Relaxed structures: CdHg2ZnS4

In CdHg2ZnS4, every Cd atom was replaced by Mg, Sn or Pb. Each began in the structure of CdHg2ZnS4, and the atoms and the lattice relaxed within its symmetry.

CdHg2ZnS4 (I-42m), relaxed in r2SCAN+rVV10+SOC (our DFT code):
{"group": "I-42m", "cell": {"a": 5.75, "c": 11.407}, "sites": [["Cd", "2a", 0, 0, 0], ["Hg", "4d", 0, 0.5, 0.25], ["S", "8i", 0.2348, 0.2348, 0.6171], ["Zn", "2b", 0, 0, 0.5]]}

CdHg2ZnS4 (I-42m), relaxed in mBEEF (VASP):
{"group": "I-42m", "cell": {"a": 5.82, "c": 11.557}, "sites": [["Cd", "2a", 0, 0, 0], ["Hg", "4d", 0, 0.5, 0.25], ["S", "8i", 0.2355, 0.2355, 0.6176], ["Zn", "2b", 0, 0, 0.5]]}

CdHg2ZnS4 (I-42m), relaxed in PBEsol0+SOC (our DFT code):
{"group": "I-42m", "cell": {"a": 5.715, "c": 11.341}, "sites": [["Cd", "2a", 0, 0, 0], ["Hg", "4d", 0, 0.5, 0.25], ["S", "8i", 0.2361, 0.2361, 0.6182], ["Zn", "2b", 0, 0, 0.5]]}

CdHg2ZnS4 (I-42m), relaxed in optB88-vdW (SIESTA):
{"group": "I-42m", "cell": {"a": 5.827, "c": 11.42}, "sites": [["Cd", "2a", 0, 0, 0], ["Hg", "4d", 0, 0.5, 0.25], ["S", "8i", 0.2349, 0.2349, 0.6171], ["Zn", "2b", 0, 0, 0.5]]}

MgHg2ZnS4 (I-42m), relaxed in r2SCAN+rVV10+SOC (our DFT code):
{"group": "I-42m", "cell": {"a": 5.7, "c": 11.311}, "sites": [["Hg", "4d", 0, 0.5, 0.25], ["Mg", "2a", 0, 0, 0], ["S", "8i", 0.2417, 0.2417, 0.6137], ["Zn", "2b", 0, 0, 0.5]]}

MgHg2ZnS4 (I-42m), relaxed in PBEsol0+SOC (our DFT code):
{"group": "I-42m", "cell": {"a": 5.681, "c": 11.21}, "sites": [["Hg", "4d", 0, 0.5, 0.25], ["Mg", "2a", 0, 0, 0], ["S", "8i", 0.2417, 0.2417, 0.6153], ["Zn", "2b", 0, 0, 0.5]]}

SnHg2ZnS4 (I-42m), unstable to distortion according to a learned potential, relaxed in PBEsol (our DFT code):
{"group": "I-42m", "cell": {"a": 6.006, "c": 11.145}, "sites": [["Hg", "4d", 0, 0.5, 0.25], ["S", "8i", 0.2195, 0.2195, 0.6246], ["Sn", "2a", 0, 0, 0], ["Zn", "2b", 0, 0, 0.5]]}

SnHg2ZnS4 (I-42m), unstable to distortion according to a learned potential, relaxed in r2SCAN (our DFT code):
{"group": "I-42m", "cell": {"a": 6.07, "c": 11.179}, "sites": [["Hg", "4d", 0, 0.5, 0.25], ["S", "8i", 0.2191, 0.2191, 0.6241], ["Sn", "2a", 0, 0, 0], ["Zn", "2b", 0, 0, 0.5]]}

SnHg2ZnS4 (I-42m), unstable to distortion according to a learned potential, relaxed in r2SCAN+rVV10+SOC (our DFT code):
{"group": "I-42m", "cell": {"a": 6.058, "c": 10.965}, "sites": [["Hg", "4d", 0, 0.5, 0.25], ["S", "8i", 0.2189, 0.2189, 0.6249], ["Sn", "2a", 0, 0, 0], ["Zn", "2b", 0, 0, 0.5]]}

SnHg2ZnS4 (I-42m), unstable to distortion according to a learned potential, relaxed in mBEEF (VASP):
{"group": "I-42m", "cell": {"a": 6.049, "c": 11.395}, "sites": [["Hg", "4d", 0, 0.5, 0.25], ["S", "8i", 0.2205, 0.2205, 0.6249], ["Sn", "2a", 0, 0, 0], ["Zn", "2b", 0, 0, 0.5]]}

SnHg2ZnS4 (I-42m), unstable to distortion according to a learned potential, relaxed in PBEsol0+SOC (our DFT code):
{"group": "I-42m", "cell": {"a": 5.983, "c": 11.087}, "sites": [["Hg", "4d", 0, 0.5, 0.25], ["S", "8i", 0.2195, 0.2195, 0.6264], ["Sn", "2a", 0, 0, 0], ["Zn", "2b", 0, 0, 0.5]]}

PbHg2ZnS4 (I-42m), relaxed in r2SCAN+rVV10+SOC (our DFT code):
{"group": "I-42m", "cell": {"a": 6.096, "c": 10.946}, "sites": [["Hg", "4d", 0, 0.5, 0.25], ["Pb", "2a", 0, 0, 0], ["S", "8i", 0.2153, 0.2153, 0.6273], ["Zn", "2b", 0, 0, 0.5]]}

PbHg2ZnS4 (I-42m), relaxed in mBEEF (VASP):
{"group": "I-42m", "cell": {"a": 6.102, "c": 11.345}, "sites": [["Hg", "4d", 0, 0.5, 0.25], ["Pb", "2a", 0, 0, 0], ["S", "8i", 0.2171, 0.2171, 0.6269], ["Zn", "2b", 0, 0, 0.5]]}

PbHg2ZnS4 (I-42m), relaxed in PBEsol0+SOC (our DFT code):
{"group": "I-42m", "cell": {"a": 6.004, "c": 11.131}, "sites": [["Hg", "4d", 0, 0.5, 0.25], ["Pb", "2a", 0, 0, 0], ["S", "8i", 0.2163, 0.2163, 0.6283], ["Zn", "2b", 0, 0, 0.5]]}

PbHg2ZnS4 (I-42m), relaxed in optB88-vdW (SIESTA):
{"group": "I-42m", "cell": {"a": 6.168, "c": 11.025}, "sites": [["Hg", "4d", 0, 0.5, 0.25], ["Pb", "2a", 0, 0, 0], ["S", "8i", 0.2149, 0.2149, 0.6274], ["Zn", "2b", 0, 0, 0.5]]}

PbHg2ZnS4 (I-42m), held on the lattice of CdHg2ZnS4, relaxed in HSE06 (our DFT code):
{"group": "I-42m", "cell": {"a": 5.794, "c": 11.529}, "sites": [["Hg", "4d", 0, 0.5, 0.25], ["Pb", "2a", 0, 0, 0], ["S", "8i", 0.2156, 0.2156, 0.6273], ["Zn", "2b", 0, 0, 0.5]]}

PbHg2ZnS4 (I-42m), held on the lattice of CdHg2ZnS4, relaxed in PBEsol (our DFT code):
{"group": "I-42m", "cell": {"a": 5.735, "c": 11.42}, "sites": [["Hg", "4d", 0, 0.5, 0.25], ["Pb", "2a", 0, 0, 0], ["S", "8i", 0.2145, 0.2145, 0.6269], ["Zn", "2b", 0, 0, 0.5]]}

PbHg2ZnS4 (I-42m), held on the lattice of CdHg2ZnS4, relaxed in r2SCAN (our DFT code):
{"group": "I-42m", "cell": {"a": 5.783, "c": 11.514}, "sites": [["Hg", "4d", 0, 0.5, 0.25], ["Pb", "2a", 0, 0, 0], ["S", "8i", 0.2143, 0.2143, 0.6265], ["Zn", "2b", 0, 0, 0.5]]}

PbHg2ZnS4 (I-42m), held on the lattice of CdHg2ZnS4, relaxed in r2SCAN+rVV10+SOC (our DFT code):
{"group": "I-42m", "cell": {"a": 5.75, "c": 11.409}, "sites": [["Hg", "4d", 0, 0.5, 0.25], ["Pb", "2a", 0, 0, 0], ["S", "8i", 0.2142, 0.2142, 0.6271], ["Zn", "2b", 0, 0, 0.5]]}

PbHg2ZnS4 (I-42m), held on the lattice of CdHg2ZnS4, relaxed in mBEEF (VASP):
{"group": "I-42m", "cell": {"a": 5.82, "c": 11.556}, "sites": [["Hg", "4d", 0, 0.5, 0.25], ["Pb", "2a", 0, 0, 0], ["S", "8i", 0.2159, 0.2159, 0.627], ["Zn", "2b", 0, 0, 0.5]]}

PbHg2ZnS4 (I-42m), held on the lattice of CdHg2ZnS4, relaxed in PBEsol0+SOC (our DFT code):
{"group": "I-42m", "cell": {"a": 5.716, "c": 11.342}, "sites": [["Hg", "4d", 0, 0.5, 0.25], ["Pb", "2a", 0, 0, 0], ["S", "8i", 0.2152, 0.2152, 0.6281], ["Zn", "2b", 0, 0, 0.5]]}
